Relaxed structures: Cd3HgSe4

In Cd3HgSe4, every Cd atom was replaced by Mg, Zn or Pb. Each began in the structure of Cd3HgSe4, and the atoms and the lattice relaxed within its symmetry.

Mg3HgSe4 (Pm), held on the lattice of Cd3HgSe4, relaxed in PBEsol (Quantum ESPRESSO):
{"group": "Pm", "cell": {"a": 7.047, "b": 4.319, "c": 7.469, "beta": 90.0}, "sites": [["Hg", "1a", 0.0011, 0, 0.8344], ["Mg", "1a", 0.4983, 0, 0.169], ["Mg", "1b", 0.0023, 0.5, 0.3308], ["Mg", "1b", 0.4958, 0.5, 0.6653], ["Se", "1a", 0.3852, 0, 0.8344], ["Se", "1a", 0.8726, 0, 0.1749], ["Se", "1b", 0.375, 0.5, 0.3327], ["Se", "1b", 0.8696, 0.5, 0.6585]]}
